Zr3NbAl2N2 (P3m1)

Zr3NbAl2N2 was modelled from Ti3NbAl2N2 (P3m1) by replacing Ti by Zr.

The geometry is from r2SCAN (VASP, 520 eV cutoff) under symmetry constraints. Values from PBEsol (VASP) and the machine-learned potential PET-MAD-S 1.6 follow a separate relaxation.

Computing times, on virtual CPUs of a shared Intel Xeon server
Method | k-points | One run
r2SCAN (VASP) | 15×15×3 | not given
PBEsol (VASP) | 15×15×3 | not given
rSCAN (GPAW) | 15×15×3 | 6.8 min on 8 CPUs
PET-MAD-S 1.6 | n/a | under 1 s on 1 CPU
PBEsol+DMFT (w2dynamics) | 14×14×4 | not given
One run is the wall time to compute the 8-atom cell from scratch, at fixed geometry with those k-points, plus any analysis of its bands, orbitals and charges, which differs between methods. DMFT's k-points and times are for primitive cells, which can have fewer atoms, and one run covers its bands and all the iterations of its loop.

Optical values are for the mean permittivity over polarisations, from direct transitions, broadened by 0.1 eV or more, and lack excitons, local fields and phonons. They have a k-mesh of their own (22×22×4), which can leave them a few per cent off. Free electrons have Gaussian fillings of 0.2 eV here, and an assumed damping of 0.1 eV. In tests on known metals, the reflectance of orange or red light was typically 5 points off, but up to 30 in coloured ones such as copper and gold. In tests on known crystals, the index and extinction at 193 nm were typically 0.1 off, and at times 0.6. The density of states is a broadened average over interpolated bands, and can be 20% or more from the value at the Fermi level itself.

Property | Method and value
Formation energy (eV/atom) | r2SCAN gives −1.114, PBEsol gives −1.116, PET-MAD-S 1.6 gives −1.101
Volume per atom (Å³) | r2SCAN gives 15.78, PBEsol gives 15.52, PET-MAD-S 1.6 gives 15.83
Reflectance at 589 nm (%) | r2SCAN gives 48.4, PBEsol gives 50.3
Refractive index at 589 nm | r2SCAN gives 3.58, PBEsol gives 3.60
Extinction coefficient at 193 nm | r2SCAN gives 2.07, PBEsol gives 2.32
Bulk modulus (GPa) | PET-MAD-S 1.6 gives 149
Density of states at E_F (states/eV per atom) | r2SCAN gives 0.46, PBEsol gives 0.47

It has no band gap in r2SCAN, and the states at the Fermi level are mainly Zr d and Nb d. Dynamical mean-field theory (PBEsol+DMFT in w2dynamics; U = 3.1 eV and J = 0.48 eV on Nb d; a static U of 6 eV on N p) describes the paramagnet at 600 K. Such results depend on U and J, and some true Mott insulators stay metals. The paramagnet is a Fermi liquid. It has a mass enhancement of 1.0 and no large unscreened d moment.

At 0 K, PET-MAD-S 1.6 finds no imaginary vibration in a supercell of 32 atoms.

The crystal is trigonal (P3m1). Its primitive cell in fractional coordinates:
a, b, c = 3.189, 3.189, 14.332 Å; α, β, γ = 90°, 90°, 120°
N 0.6667 0.3333 0.4116
N 0.6667 0.3333 0.9047
Al 0 0 0.6665
Al 0.3333 0.6667 0.1577
Zr 0 0 0.9946
Zr 0 0 0.321
Zr 0.3333 0.6667 0.503
Nb 0.3333 0.6667 0.8198